Relaxed structures: CdTiPAs

One point defect at a time was put into strained CdTiPAs: As-on-P antisite; Ti vacancy. The perfect cell has 32 atoms. Its lattice was held, and the atoms relaxed.

CdTiPAs (R3m), under +1% of biaxial strain in the (0001) plane (on the ordered crystal's own axes), relaxed in PBEsol (VASP):
{"group": "R3m", "cell": {"a": 4.239, "c": 18.691}, "sites": [["As", "3a", 0, 0, 0.8633], ["Cd", "3a", 0, 0, 0.0094], ["P", "3a", 0, 0, 0.3781], ["Ti", "3a", 0, 0, 0.4992]]}

A neutral As-on-P antisite in CdTiPAs (R3m), under +1% of biaxial strain in the (0001) plane (on the ordered crystal's own axes), 32-atom cell, relaxed in PBEsol (VASP):
{"group": "R3m", "cell": {"a": 8.477, "c": 37.381}, "sites": [["As", "3a", 0, 0, 0.0685], ["As", "3a", 0, 0, 0.3105], ["As", "3a", 0, 0, 0.5678], ["As", "9b", 0.0018, 0.5009, 0.5683], ["As", "9b", 0.1668, 0.3336, 0.4024], ["Cd", "3a", 0, 0, 0.4947], ["Cd", "3a", 0, 0, 0.9957], ["Cd", "9b", 0.0003, 0.5002, 0.4954], ["Cd", "9b", 0.1711, 0.3422, 0.3298], ["P", "3a", 0, 0, 0.8112], ["P", "9b", 0.0006, 0.5003, 0.811], ["P", "9b", 0.1675, 0.335, 0.6438], ["Ti", "3a", 0, 0, 0.2477], ["Ti", "3a", 0, 0, 0.7506], ["Ti", "9b", 0.0004, 0.5002, 0.7505], ["Ti", "9b", 0.0008, 0.5004, 0.2499]]}

A neutral Ti vacancy in CdTiPAs (R3m), under +1% of biaxial strain in the (0001) plane (on the ordered crystal's own axes), 32-atom cell, relaxed in PBEsol (VASP):
{"group": "R3m", "cell": {"a": 8.477, "c": 37.381}, "sites": [["As", "3a", 0, 0, 0.0765], ["As", "3a", 0, 0, 0.5711], ["As", "9b", 0.1674, 0.3348, 0.402], ["As", "9b", 0.1765, 0.353, 0.9043], ["Cd", "3a", 0, 0, 0.006], ["Cd", "3a", 0, 0, 0.4973], ["Cd", "9b", 0.168, 0.336, 0.8316], ["Cd", "9b", 0.195, 0.3899, 0.3309], ["P", "3a", 0, 0, 0.2579], ["P", "3a", 0, 0, 0.8143], ["P", "9b", 0.1668, 0.3336, 0.1459], ["P", "9b", 0.1777, 0.3553, 0.6431], ["Ti", "3a", 0, 0, 0.7533], ["Ti", "9b", 0.1683, 0.3367, 0.0852], ["Ti", "9b", 0.1686, 0.3372, 0.5815]]}
